Relaxed structures: GaAlN2

Biaxial strain was applied to GaAlN2 in the (0001) plane. Positive strain is tensile. The atoms and the rest of the lattice relaxed, so that the only stress is the imposed one.

GaAlN2 (P3m1), relaxed in RPBE (VASP):
{"group": "P3m1", "cell": {"a": 3.191, "c": 5.175}, "sites": [["Al", "1a", 0, 0, 0.4974], ["Ga", "1c", "2/3", "1/3", 0.9992], ["N", "1a", 0, 0, 0.868], ["N", "1c", "2/3", "1/3", 0.3854]]}

GaAlN2 (P3m1), -2.4% biaxial strain in the (0001) plane, relaxed in PBEsol (Quantum ESPRESSO):
{"group": "P3m1", "cell": {"a": 3.072, "c": 5.162}, "sites": [["Al", "1a", 0, 0, 0.5001], ["Ga", "1c", "2/3", "1/3", 0.003], ["N", "1a", 0, 0, 0.866], ["N", "1c", "2/3", "1/3", 0.3809]]}

GaAlN2 (P3m1), -2.4% biaxial strain in the (0001) plane, relaxed in RPBE (VASP):
{"group": "P3m1", "cell": {"a": 3.115, "c": 5.231}, "sites": [["Al", "1a", 0, 0, 0.4999], ["Ga", "1c", "2/3", "1/3", 0.0024], ["N", "1a", 0, 0, 0.8651], ["N", "1c", "2/3", "1/3", 0.3826]]}

GaAlN2 (P3m1), -2.4% biaxial strain in the (0001) plane, relaxed in optB88-vdW (CP2K):
{"group": "P3m1", "cell": {"a": 3.097, "c": 5.214}, "sites": [["Al", "1a", 0, 0, 0.5001], ["Ga", "1c", "2/3", "1/3", 0.0029], ["N", "1a", 0, 0, 0.8635], ["N", "1c", "2/3", "1/3", 0.3836]]}

GaAlN2 (P3m1), -1.2% biaxial strain in the (0001) plane, relaxed in PBEsol (Quantum ESPRESSO):
{"group": "P3m1", "cell": {"a": 3.11, "c": 5.131}, "sites": [["Al", "1a", 0, 0, 0.4986], ["Ga", "1c", "2/3", "1/3", 0.0012], ["N", "1a", 0, 0, 0.8677], ["N", "1c", "2/3", "1/3", 0.3825]]}

GaAlN2 (P3m1), -1.2% biaxial strain in the (0001) plane, relaxed in RPBE (VASP):
{"group": "P3m1", "cell": {"a": 3.153, "c": 5.203}, "sites": [["Al", "1a", 0, 0, 0.4986], ["Ga", "1c", "2/3", "1/3", 0.0008], ["N", "1a", 0, 0, 0.8666], ["N", "1c", "2/3", "1/3", 0.384]]}

GaAlN2 (P3m1), -1.2% biaxial strain in the (0001) plane, relaxed in optB88-vdW (CP2K):
{"group": "P3m1", "cell": {"a": 3.135, "c": 5.187}, "sites": [["Al", "1a", 0, 0, 0.4989], ["Ga", "1c", "2/3", "1/3", 0.0012], ["N", "1a", 0, 0, 0.865], ["N", "1c", "2/3", "1/3", 0.3849]]}

GaAlN2 (P3m1), +1.2% biaxial strain in the (0001) plane, relaxed in PBEsol (Quantum ESPRESSO):
{"group": "P3m1", "cell": {"a": 3.186, "c": 5.069}, "sites": [["Al", "1a", 0, 0, 0.4957], ["Ga", "1c", "2/3", "1/3", 0.9977], ["N", "1a", 0, 0, 0.871], ["N", "1c", "2/3", "1/3", 0.3856]]}

GaAlN2 (P3m1), +1.2% biaxial strain in the (0001) plane, relaxed in RPBE (VASP):
{"group": "P3m1", "cell": {"a": 3.23, "c": 5.147}, "sites": [["Al", "1a", 0, 0, 0.4962], ["Ga", "1c", "2/3", "1/3", 0.9978], ["N", "1a", 0, 0, 0.8694], ["N", "1c", "2/3", "1/3", 0.3866]]}

GaAlN2 (P3m1), +1.2% biaxial strain in the (0001) plane, relaxed in optB88-vdW (CP2K):
{"group": "P3m1", "cell": {"a": 3.212, "c": 5.131}, "sites": [["Al", "1a", 0, 0, 0.4967], ["Ga", "1c", "2/3", "1/3", 0.9977], ["N", "1a", 0, 0, 0.8681], ["N", "1c", "2/3", "1/3", 0.3875]]}

GaAlN2 (P3m1), +2.4% biaxial strain in the (0001) plane, relaxed in PBEsol (Quantum ESPRESSO):
{"group": "P3m1", "cell": {"a": 3.224, "c": 5.036}, "sites": [["Al", "1a", 0, 0, 0.4943], ["Ga", "1c", "2/3", "1/3", 0.996], ["N", "1a", 0, 0, 0.8726], ["N", "1c", "2/3", "1/3", 0.387]]}

GaAlN2 (P3m1), +2.4% biaxial strain in the (0001) plane, relaxed in RPBE (VASP):
{"group": "P3m1", "cell": {"a": 3.268, "c": 5.119}, "sites": [["Al", "1a", 0, 0, 0.4951], ["Ga", "1c", "2/3", "1/3", 0.9964], ["N", "1a", 0, 0, 0.8707], ["N", "1c", "2/3", "1/3", 0.3878]]}

GaAlN2 (P3m1), +2.4% biaxial strain in the (0001) plane, relaxed in optB88-vdW (CP2K):
{"group": "P3m1", "cell": {"a": 3.25, "c": 5.103}, "sites": [["Al", "1a", 0, 0, 0.4956], ["Ga", "1c", "2/3", "1/3", 0.9961], ["N", "1a", 0, 0, 0.8694], ["N", "1c", "2/3", "1/3", 0.3888]]}

GaAlN2 (P3m1), +2.4% biaxial strain in the (0001) plane, other dimensions held, relaxed in PBEsol (Quantum ESPRESSO):
{"group": "P3m1", "cell": {"a": 3.224, "c": 5.1}, "sites": [["Al", "1a", 0, 0, 0.4956], ["Ga", "1c", "2/3", "1/3", 0.9972], ["N", "1a", 0, 0, 0.8714], ["N", "1c", "2/3", "1/3", 0.3858]]}

GaAlN2 (P3m1), +2.4% biaxial strain in the (0001) plane, other dimensions held, relaxed in RPBE (VASP):
{"group": "P3m1", "cell": {"a": 3.268, "c": 5.175}, "sites": [["Al", "1a", 0, 0, 0.4961], ["Ga", "1c", "2/3", "1/3", 0.9973], ["N", "1a", 0, 0, 0.8697], ["N", "1c", "2/3", "1/3", 0.387]]}
